Relaxed structures: HfSnGe2O8

In HfSnGe2O8, a fraction x of the Ge atoms was replaced by Si. Every composition used one cell of 12 atoms with 2 of these sites, and the atoms and the lattice relaxed.

HfSnGe2O8 (I-4), relaxed in PBEsol (GPAW):
{"group": "I-4", "cell": {"a": 4.848, "c": 10.591}, "sites": [["Ge", "2a", 0, 0, 0], ["Ge", "2c", 0, 0.5, 0.25], ["Hf", "2d", 0, 0.5, 0.75], ["O", "8g", 0.1786, 0.7293, 0.9166], ["O", "8g", 0.1815, 0.2341, 0.3331], ["Sn", "2b", 0, 0, 0.5]]}

HfSnSiGeO8 (I-4), relaxed in r2SCAN (VASP):
{"group": "I-4", "cell": {"a": 4.773, "c": 10.536}, "sites": [["Ge", "2c", 0, 0.5, 0.25], ["Hf", "2d", 0, 0.5, 0.75], ["O", "8g", 0.1652, 0.7465, 0.9215], ["O", "8g", 0.1703, 0.2233, 0.3303], ["Si", "2a", 0, 0, 0], ["Sn", "2b", 0, 0, 0.5]]}

HfSnSiGeO8 (I-4), relaxed in PBEsol (GPAW):
{"group": "I-4", "cell": {"a": 4.793, "c": 10.504}, "sites": [["Ge", "2c", 0, 0.5, 0.25], ["Hf", "2d", 0, 0.5, 0.75], ["O", "8g", 0.1668, 0.7459, 0.9199], ["O", "8g", 0.1712, 0.2229, 0.3324], ["Si", "2a", 0, 0, 0], ["Sn", "2b", 0, 0, 0.5]]}

HfSnSi2O8 (I-4), relaxed in r2SCAN (VASP):
{"group": "I-4", "cell": {"a": 4.691, "c": 10.576}, "sites": [["Hf", "2d", 0, 0.5, 0.75], ["O", "8g", 0.1607, 0.7376, 0.923], ["O", "8g", 0.1643, 0.2409, 0.3262], ["Si", "2a", 0, 0, 0], ["Si", "2c", 0, 0.5, 0.25], ["Sn", "2b", 0, 0, 0.5]]}

HfSnSi2O8 (I-4), relaxed in PBEsol (GPAW):
{"group": "I-4", "cell": {"a": 4.711, "c": 10.546}, "sites": [["Hf", "2d", 0, 0.5, 0.75], ["O", "8g", 0.1623, 0.7365, 0.9218], ["O", "8g", 0.1651, 0.2404, 0.3279], ["Si", "2a", 0, 0, 0], ["Si", "2c", 0, 0.5, 0.25], ["Sn", "2b", 0, 0, 0.5]]}
